Trigonal AsScSeTe2 from first principles

This crystal was modelled from BiSbSeTe2 (R-3m; itself made from Sb2SeTe2 by substitution) by replacing Sb by Sc, then replacing Bi by As.

Method
We optimised the atoms and lattice with plane-wave r2SCAN+rVV10, keeping the symmetry. We then ran the hybrid HSE06 on the result. For comparison we relaxed it with rVV10.

Computing times, on virtual CPUs of a shared AMD EPYC server
Method | k-points | One run
r2SCAN+rVV10 | 10×10×10 | 2 min on 2 CPUs
rVV10 | 10×10×10 | 1.7 min on 2 CPUs
r2SCAN+rVV10+SOC | 10×10×10 | 1.9 min on 8 CPUs
HSE06 | 5×5×5 | 48 s on 8 CPUs
DD-RSH-CAM+SOC | 5×5×5 | 2.7 min on 16 CPUs
One run is the wall time to compute the 10-atom cell from scratch, at fixed geometry with those k-points, plus any analysis of its bands, orbitals and charges, which differs between methods. One run of DD-RSH-CAM+SOC leaves out the run for its permittivity.

Spin-orbit coupling is left out of the properties listed below, though the crystal holds Te.

Properties
Property | r2SCAN+rVV10 | HSE06 | rVV10
Band gap (eV) | 0.55 | 0.69 | 0.29
Formation energy (eV/atom) | −0.789 | n/a | −0.669
Volume per atom (Å³) | 27.31 | n/a | 28.28
Bulk modulus (GPa) | n/a | n/a | 35
Harmonic-mean electron mass (m_e) | 0.114 | n/a | n/a

In r2SCAN+rVV10 the gap is direct; the valence edge is mainly Te p and Sc d.

Stability
At 0 K, r2SCAN+rVV10 finds no imaginary vibration at the zone centre.

Structure
The crystal is trigonal (R-3m). Its primitive cell in JSON:
{"lattice_angstrom": [[1.9942, 3.4541, 0.0], [-1.9942, 3.4541, 0.0], [0.0, -2.3027, 19.8219]], "species": ["Se", "Se", "Sc", "Sc", "Te", "Te", "Te", "Te", "As", "As"], "fractional": [[0.2496, 0.2496, 0.7487], [0.7504, 0.7504, 0.2513], [0.445, 0.445, 0.3349], [0.555, 0.555, 0.6651], [0.139, 0.139, 0.4171], [0.3612, 0.3612, 0.0837], [0.6388, 0.6388, 0.9163], [0.861, 0.861, 0.5829], [0.0541, 0.0541, 0.1623], [0.9459, 0.9459, 0.8377]]}